Relaxed structures: InCu7O4

A uniaxial stress strained InCu7O4 along [001]. Positive strain is tensile. Indices refer to the conventional cell of the ordered crystal (C2/m). The atoms and the rest of the lattice relaxed, so that the only stress is the imposed one.

InCu7O4 (C2/m), -1% uniaxial strain along [001], relaxed in PBE:
{"group": "C2/m", "cell": {"a": 6.447, "b": 6.079, "c": 9.126, "beta": 99.09}, "sites": [["Cu", "2a", 0, 0, 0], ["Cu", "2c", 0, 0, 0.5], ["Cu", "2d", 0, 0.5, 0.5], ["Cu", "8j", 0.2124, 0.2449, 0.2783], ["In", "2b", 0, 0.5, 0], ["O", "4i", 0.2128, 0, 0.1598], ["O", "4i", 0.2259, 0.5, 0.3929]]}

InCu7O4 (C2/m), -0.5% uniaxial strain along [001], relaxed in PBE:
{"group": "C2/m", "cell": {"a": 6.431, "b": 6.067, "c": 9.172, "beta": 99.2}, "sites": [["Cu", "2a", 0, 0, 0], ["Cu", "2c", 0, 0, 0.5], ["Cu", "2d", 0, 0.5, 0.5], ["Cu", "8j", 0.2122, 0.2448, 0.2783], ["In", "2b", 0, 0.5, 0], ["O", "4i", 0.2126, 0, 0.1598], ["O", "4i", 0.2254, 0.5, 0.3928]]}

InCu7O4 (C2/m), +0.5% uniaxial strain along [001], relaxed in PBE:
{"group": "C2/m", "cell": {"a": 6.398, "b": 6.045, "c": 9.264, "beta": 99.44}, "sites": [["Cu", "2a", 0, 0, 0], ["Cu", "2c", 0, 0, 0.5], ["Cu", "2d", 0, 0.5, 0.5], ["Cu", "8j", 0.2116, 0.2444, 0.2784], ["In", "2b", 0, 0.5, 0], ["O", "4i", 0.2123, 0, 0.16], ["O", "4i", 0.2244, 0.5, 0.3924]]}

InCu7O4 (C2/m), +1% uniaxial strain along [001], relaxed in PBE:
{"group": "C2/m", "cell": {"a": 6.382, "b": 6.033, "c": 9.31, "beta": 99.57}, "sites": [["Cu", "2a", 0, 0, 0], ["Cu", "2c", 0, 0, 0.5], ["Cu", "2d", 0, 0.5, 0.5], ["Cu", "8j", 0.2113, 0.2443, 0.2784], ["In", "2b", 0, 0.5, 0], ["O", "4i", 0.2121, 0, 0.16], ["O", "4i", 0.2238, 0.5, 0.3922]]}

InCu7O4 (C2/m), +1% uniaxial strain along [001], other dimensions held, relaxed in PBE:
{"group": "C2/m", "cell": {"a": 6.416, "b": 6.056, "c": 9.31, "beta": 99.42}, "sites": [["Cu", "2a", 0, 0, 0], ["Cu", "2c", 0, 0, 0.5], ["Cu", "2d", 0, 0.5, 0.5], ["Cu", "8j", 0.2105, 0.2444, 0.2788], ["In", "2b", 0, 0.5, 0], ["O", "4i", 0.2098, 0, 0.1606], ["O", "4i", 0.2244, 0.5, 0.3926]]}
